Crystal record: TaWMo2N2 (P21/m)

The starting structure is that of TaMoN (P4/nmm), with 1/2 of the Ta replaced by W in one ordered arrangement.

PBEsol: plane-wave DFT (VASP), gave the structure
SevenNet-0: machine-learned potential, relaxed for itself

Computing times, on virtual CPUs of a shared server
Method | k-points | One run
PBEsol (VASP) | 5×10×4 | not given
r2SCAN (GPAW) | 5×10×4 | 13 min on 8 CPUs
SevenNet-0 | n/a | under 1 s on 1 CPU
One run is the wall time to compute the 12-atom cell from scratch, at fixed geometry with those k-points, plus any analysis of its bands, orbitals and charges, which differs between methods.

The density of states is a broadened average over interpolated bands, and can be 20% or more from the value at the Fermi level itself. The k-mesh alone can make changes of about 3% in the density of states, so its trend here is hardly resolved.

The crystal is monoclinic (P21/m). Its primitive cell in POSCAR format:
TaWMo2N2
1.0
6.0885 0 0
0 0 -3.0452
-0.0053 7.7455 0
N Mo Ta W
4 4 2 2
Direct
0.8721 0.75 0.3763
0.6208 0.25 0.6219
0.3792 0.75 0.3781
0.1279 0.25 0.6237
0.6224 0.25 0.8967
0.8722 0.75 0.1031
0.1278 0.25 0.8969
0.3776 0.75 0.1033
0.875 0.75 0.6637
0.125 0.25 0.3363
0.6263 0.25 0.3361
0.3737 0.75 0.6639

Formation energy (eV/atom): PBEsol gives −0.591, SevenNet-0 gives −0.501
Volume per atom (Å³): PBEsol gives 11.97, SevenNet-0 gives 12.38
Bulk modulus (GPa): SevenNet-0 gives 264
Density of states within 0.4 eV of E_F (states/eV per atom): PBEsol gives 0.33

It has no band gap in PBEsol, and the states at the Fermi level are mainly Mo d and W d.

At 0 K, SevenNet-0 finds no imaginary vibration in a supercell of 24 atoms.